Relaxed structures: CdHgZnTe3

In CdHgZnTe3, every Te atom was replaced by S or Se. Each began in the structure of CdHgZnTe3, and the atoms and the lattice relaxed within its symmetry.

CdHgZnTe3 (P3m1), relaxed in PBE (VASP):
{"group": "P3m1", "cell": {"a": 4.582, "c": 11.266}, "sites": [["Cd", "1c", "2/3", "1/3", 0.6615], ["Hg", "1b", "1/3", "2/3", 0.0089], ["Te", "1a", 0, 0, 0.57], ["Te", "1b", "1/3", "2/3", 0.2627], ["Te", "1c", "2/3", "1/3", 0.9146], ["Zn", "1a", 0, 0, 0.3323]]}

CdHgZnS3 (P3m1), relaxed in PBE (VASP):
{"group": "P3m1", "cell": {"a": 4.084, "c": 10.108}, "sites": [["Cd", "1c", "2/3", "1/3", 0.6595], ["Hg", "1b", "1/3", "2/3", 0.0127], ["S", "1a", 0, 0, 0.5659], ["S", "1b", "1/3", "2/3", 0.2668], ["S", "1c", "2/3", "1/3", 0.9116], ["Zn", "1a", 0, 0, 0.3336]]}

CdHgZnSe3 (P3m1), relaxed in PBE (VASP):
{"group": "P3m1", "cell": {"a": 4.283, "c": 10.577}, "sites": [["Cd", "1c", "2/3", "1/3", 0.66], ["Hg", "1b", "1/3", "2/3", 0.0113], ["Se", "1a", 0, 0, 0.5675], ["Se", "1b", "1/3", "2/3", 0.2656], ["Se", "1c", "2/3", "1/3", 0.9125], ["Zn", "1a", 0, 0, 0.333]]}
